Relaxed structures: Fe4Si3Ge5

In Fe4Si3Ge5, every Ge atom was replaced by Ga, Zr or Sn. Each began in the structure of Fe4Si3Ge5, and the atoms and the lattice relaxed within its symmetry.

Fe4Si3Ge5 (C2), relaxed in PBEsol:
{"group": "C2", "cell": {"a": 9.864, "b": 8.105, "c": 5.715, "beta": 125.38}, "sites": [["Fe", "2a", 0, 0.5054, 0], ["Fe", "2b", 0, 0.4989, 0.5], ["Fe", "4c", 0.0066, 0.997, 0.7598], ["Ge", "2a", 0, 0.2221, 0], ["Ge", "2b", 0, 0.2193, 0.5], ["Ge", "2b", 0, 0.7776, 0.5], ["Ge", "4c", 0.2235, 0.5003, 0.4736], ["Si", "2a", 0, 0.7811, 0], ["Si", "4c", 0.2171, 0.5005, 0.9667]]}

Fe4Sn5Si3 (C2), held on the lattice of Fe4Si3Ge5, relaxed in PBEsol:
{"group": "C2", "cell": {"a": 9.864, "b": 8.105, "c": 5.715, "beta": 125.37}, "sites": [["Fe", "2a", 0, 0.5228, 0], ["Fe", "2b", 0, 0.4931, 0.5], ["Fe", "4c", 0.0291, 0.9908, 0.7959], ["Si", "2a", 0, 0.7826, 0], ["Si", "4c", 0.2074, 0.5044, 0.9576], ["Sn", "2a", 0, 0.2335, 0], ["Sn", "2b", 0, 0.2128, 0.5], ["Sn", "2b", 0, 0.7726, 0.5], ["Sn", "4c", 0.236, 0.4961, 0.4899]]}
